Crystal record: Zr6FeSe2 (P-62m)

This crystal was modelled from Hf6FeSe2 (P-62m) by replacing Hf by Zr.

How was it computed?
Our DFT code relaxed the cell in r2SCAN, with our DFT code's soft PAW datasets, plane waves to 500 eV, Gaussian smearing of 0.1 eV. A copy was also relaxed with the hybrid HSE06 (our DFT code), PBEsol (VASP) and the machine-learned potential MACE-MPA-0.

Computing times, on virtual CPUs of a shared AMD EPYC server
Method | k-points | One run
r2SCAN (our DFT code) | 5×5×9 | 47 s on 1 CPU
r2SCAN (VASP) | 5×5×9 | not given
PBEsol (VASP) | 5×5×9 | not given
r2SCAN+rVV10 (our DFT code) | 5×5×9 | 41 s on 1 CPU
SCAN+rVV10 (VASP) | 5×5×9 | not given
HSE06 (our DFT code) | 5×5×9 | 79 s on 6 CPUs
HSE12 (our DFT code) | 5×5×9 | 69 s on 6 CPUs
MACE-MPA-0 | n/a | under 1 s on 1 CPU
PBEsol+DMFT (w2dynamics) | 10×6×6 | not given
One run is the wall time to compute the 9-atom cell from scratch, at fixed geometry with those k-points, plus any analysis of its bands, orbitals and charges, which differs between methods. DMFT's k-points and times are for primitive cells, which can have fewer atoms, and one run covers its bands and all the iterations of its loop.

The properties listed below are for a state with no moment on Fe. HSE06 tends to make a metal's bands too wide and its moments too large, so a GGA is often nearer to measurement. The density of states is a broadened average over interpolated bands, and can be 20% or more from the value at the Fermi level itself.

Where are the atoms?
The crystal is hexagonal (P-62m). Its primitive cell in fractional coordinates:
a, b, c = 7.547, 7.547, 3.53 Å; α, β, γ = 90°, 90°, 120°
Fe 0 0 0
Se 0.3333 0.6667 0.5
Se 0.6667 0.3333 0.5
Zr 0.4139 0 0
Zr 0.5861 0.5861 0
Zr 0 0.4139 0
Zr 0.7549 0 0.5
Zr 0.2451 0.2451 0.5
Zr 0 0.7549 0.5

What does the calculation predict?
Property | r2SCAN | HSE06 | PBEsol | MACE-MPA-0
Formation energy (eV/atom) | −0.698 | −0.609 | −0.759 | −0.672
Volume per atom (Å³) | 19.35 | 19.12 | 18.73 | 19.30
Bulk modulus (GPa) | n/a | n/a | n/a | 148
Density of states within 0.4 eV of E_F (states/eV per atom) | 0.75 | 0.48 | 0.81 | n/a

It has no band gap in r2SCAN, and the states at the Fermi level are mainly Zr d. It has none in HSE06 or HSE12 either. Dynamical mean-field theory (PBEsol+DMFT in w2dynamics; U = 6.6 eV and J = 0.82 eV on Fe d; a static U of 3 eV on Se p) describes the paramagnet at 600 K. Such results depend on U and J, and some true Mott insulators stay metals. The paramagnet is a Fermi liquid. It has a mass enhancement of 1.1 and no large unscreened d moment.

What is known of its stability?
At 0 K, MACE-MPA-0 finds no imaginary vibration in a supercell of 18 atoms.